Relaxed structures: GeSn2N4

Films of GeSn2N4 with (010) faces were cut to different thicknesses. Each has the bulk's composition, and bare surfaces. Indices refer to the conventional cell of the ordered crystal (P21/m). On the hexagonal axes of the simpler crystal in which Sn and Ge aren't told apart, (010) is of the type {0001}. The in-plane lattice was held at the bulk's, and all atoms relaxed.

The (010) surface of GeSn2N4 (P21/m), 5.0 Å film, relaxed in r2SCAN (VASP):
21
Lattice="8.615 -0.0136 0 -4.1491 7.4709 0 0 0 16.3083" pbc="T T F"
N 4.426 2.594 6.056
N 1.804 6.972 6.346
N -2.678 5.379 6.411
Sn 6.129 1.433 6.533
N 0.756 2.529 6.482
Sn 2.57 1.802 6.606
Ge 4.61 4.312 6.72
N 3.025 0.482 8.154
N 6.871 2.502 8.154
Ge 0.094 3.042 8.154
N 3.356 4.385 8.154
N 0.083 4.906 8.154
Sn -1.71 5.914 8.154
Sn 1.833 5.976 8.154
Ge 4.61 4.312 9.588
Sn 2.57 1.802 9.703
Sn 6.129 1.433 9.775
N 0.756 2.529 9.826
N -2.678 5.379 9.897
N 1.804 6.972 9.963
N 4.426 2.594 10.252

The (010) surface of GeSn2N4 (P21/m), 6.6 Å film, relaxed in r2SCAN (VASP):
28
Lattice="8.615 -0.0136 0 -4.1491 7.4709 0 0 0 17.9624" pbc="T T F"
N 4.365 2.638 6.165
N 1.457 7.235 6.289
N -2.591 5.043 6.354
Sn 6.123 1.633 6.588
N 1.144 2.818 6.564
Sn 2.679 1.63 6.749
Ge 4.487 4.349 6.8
Sn 1.74 6.1 7.931
Sn -1.725 5.739 8.031
Ge 0.261 3.066 8.122
N 2.748 0.274 8.234
N 7.17 2.312 8.177
N 3.415 4.897 8.161
N 0.119 4.905 8.326
N 4.347 2.552 9.637
N 1.718 7.183 9.729
N 1.051 2.56 9.802
Ge 4.205 4.391 9.84
N -2.704 5.145 9.786
Sn 6.191 1.719 9.932
Sn 2.726 1.357 10.031
Ge -0.021 3.108 11.162
Sn 1.786 5.827 11.214
N 3.322 4.639 11.398
Sn -1.657 5.824 11.374
N 7.057 2.414 11.608
N 3.009 0.222 11.674
N 0.101 4.819 11.797

The (010) surface of GeSn2N4 (P21/m), 8.3 Å film, relaxed in r2SCAN (VASP):
35
Lattice="8.615 -0.0136 0 -4.1491 7.4709 0 0 0 19.6166" pbc="T T F"
N 4.352 2.604 6.18
N 1.583 7.182 6.303
N -2.718 5.128 6.361
Sn 6.139 1.61 6.533
Sn 2.644 1.541 6.606
N 1.098 2.725 6.558
Ge 4.426 4.32 6.823
Sn 1.721 6.121 8.035
N 2.916 0.206 8.119
N 7.108 2.449 8.114
Sn -1.751 5.671 8.05
Ge 0.271 3.052 8.154
N 3.313 4.775 8.203
N 0.115 4.883 8.178
Sn 2.703 1.345 9.808
Sn 6.232 1.714 9.808
N 0.962 2.439 9.808
N 4.365 2.563 9.808
Ge 4.211 4.413 9.808
N -2.769 5.278 9.808
N 1.908 7.164 9.808
N 3.313 4.775 11.413
N 0.115 4.883 11.438
N 2.916 0.206 11.497
N 7.108 2.449 11.502
Ge 0.271 3.052 11.463
Sn -1.751 5.671 11.567
Sn 1.721 6.121 11.582
Ge 4.426 4.32 12.794
Sn 2.644 1.541 13.01
Sn 6.139 1.61 13.084
N 1.098 2.725 13.059
N -2.718 5.128 13.256
N 1.583 7.182 13.313
N 4.352 2.604 13.437
